Trigonal HgZn7S7Se from first principles

This crystal was modelled from CdZn7S7Se (P3m1; itself made from ZnS by substitution) by replacing Cd by Hg.

How was it computed?
The geometry is from r2SCAN (VASP, 450 eV cutoff) under symmetry constraints. Single-point runs followed with the hybrid HSE06 (VASP).

Computing times, on virtual CPUs of a shared Intel Xeon server
Method | k-points | One run
r2SCAN (VASP) | 7×7×1 | 5.7 min on 4 CPUs
B3PW91 (VASP) | 4×4×1 | 5.6 min on 12 CPUs
HSE06 (VASP) | 4×4×1 | 6.8 min on 12 CPUs
One run is the wall time to compute the 16-atom cell from scratch, at fixed geometry with those k-points, plus any analysis of its bands, orbitals and charges, which differs between methods.

Spin-orbit coupling is left out of the properties listed below, though the crystal holds Hg. The formation energy's elemental references include the S8 molecule. Optical values are for the mean permittivity over polarisations, from direct transitions, broadened by 0.1 eV or more, and lack excitons, local fields and phonons. They have a k-mesh of their own (10×10×2), which can leave them a few per cent off. The onset of absorption is not the band gap. In tests on known crystals, it was typically 23% too low in PBEsol and 8% too low in r2SCAN.

What does the calculation predict?
Band gap (eV): r2SCAN gives 0.69, HSE06 gives 1.20
Formation energy (eV/atom): r2SCAN gives −0.851
Volume per atom (Å³): r2SCAN gives 20.61
Onset of strong absorption (10 per μm), in eV: r2SCAN gives 3.41

In r2SCAN the gap is direct; the valence edge is mainly Se p; the conduction edge is mainly Zn s and S s. Local-orbital optB88-vdW in the program SIESTA disagrees on the band gap, giving 0.16 eV. All-electron PBEsol in the program FLEUR disagrees on the band gap, giving 0.20 eV.

What is known of its stability?
At 0 K, the machine-learned potential PET-MAD-S 1.6 finds a vibration that is very soft or unstable.

Where are the atoms?
Trigonal, P3m1 (No. 156), with a = 3.858 Å, c = 25.592 Å
S 1a (0, 0, 0.5862), 1c (2/3, 1/3, 0.9829), 1b (1/3, 2/3, 0.2239), 1c (2/3, 1/3, 0.3449), 1b (1/3, 2/3, 0.4656), 1c (2/3, 1/3, 0.7068), 1a (0, 0, 0.1033)
Zn 1b (1/3, 2/3, 0.7360), 1b (1/3, 2/3, 0.1329), 1a (0, 0, 0.0121), 1c (2/3, 1/3, 0.2536), 1b (1/3, 2/3, 0.3746), 1a (0, 0, 0.4952), 1c (2/3, 1/3, 0.6157)
Se 1b (1/3, 2/3, 0.8315)
Hg 1c (2/3, 1/3, 0.8850)